Ge4SSe3 (P21/m)

The starting structure is that of GeSe (Pnma), with 1/4 of the Se replaced by S in one ordered arrangement.

How was it computed?
Structure relaxed by rVV10 in our DFT code. Also run on that structure: G0W0@r2SCAN (VASP). Relaxed separately: r2SCAN+rVV10 (our DFT code).

Computing times, on virtual CPUs of a shared AMD EPYC server
Method | k-points | One run
rVV10 (our DFT code) | 3×6×2 | 47 s on 1 CPU
r2SCAN+rVV10 (our DFT code) | 3×6×2 | 40 s on 2 CPUs
HSE06 (our DFT code) | 2×5×2 | 73 s on 4 CPUs
sX-LDA (VASP) | 2×4×1 | not given
G0W0@r2SCAN (VASP) | 2×5×2 | not given
One run is the wall time to compute the 16-atom cell from scratch, at fixed geometry with those k-points, plus any analysis of its bands, orbitals and charges, which differs between methods. Semilocal runs correct the energies, forces and stresses of HSE06 (our DFT code) for a coarse k-mesh, and a single run's time leaves them out.

The G0W0@r2SCAN k-mesh misses a band edge, which was reached by a step of 0.18 eV along the rVV10 bands. The formation energy's elemental references include the S8 molecule. The geometry comes from the rVV10 functional, which tends to make lattice constants too large, by up to about 3%.

Where are the atoms?
The crystal is monoclinic (P21/m). Its primitive cell in POSCAR format:
Ge4SSe3
1.0
-8.9633 0 -0.0314
0 -3.8947 0
0.0379 0 11.1757
S Ge Se
2 8 6
Direct
0.9999 0.75 0.6482
0.0001 0.25 0.3518
0.9439 0.25 0.1343
0.562 0.75 0.8724
0.6914 0.75 0.378
0.8225 0.25 0.6241
0.438 0.25 0.1276
0.0561 0.75 0.8657
0.1775 0.75 0.3759
0.3086 0.25 0.622
0.7567 0.25 0.8536
0.7485 0.75 0.1495
0.4963 0.25 0.3566
0.2515 0.25 0.8505
0.2433 0.75 0.1464
0.5037 0.75 0.6434

What does the calculation predict?
Method | Band gap (eV) | Formation energy (eV/atom) | Volume per atom (Å³) | Bulk modulus (GPa)
rVV10 | 0.94 | −0.301 | 24.38 | 29
G0W0@r2SCAN | 1.38 | n/a | n/a | n/a
r2SCAN+rVV10 | 1.07 | −0.238 | 23.13 | 29

In rVV10 the gap is nearly direct; the valence edge is mainly Se p; the conduction edge is mainly Ge p.

What is known of its stability?
The polar vibrations of monochalcogenides of Ge, Sn or Pb are sensitive to the pseudopotential, the basis and, with a narrow gap or none, the k-mesh. Under one functional, two programs can differ on them by tens of cm⁻¹, and even on whether the cell is stable, so a difference between methods needn't come from the functional. At 0 K, rVV10 finds no imaginary vibration at the zone centre.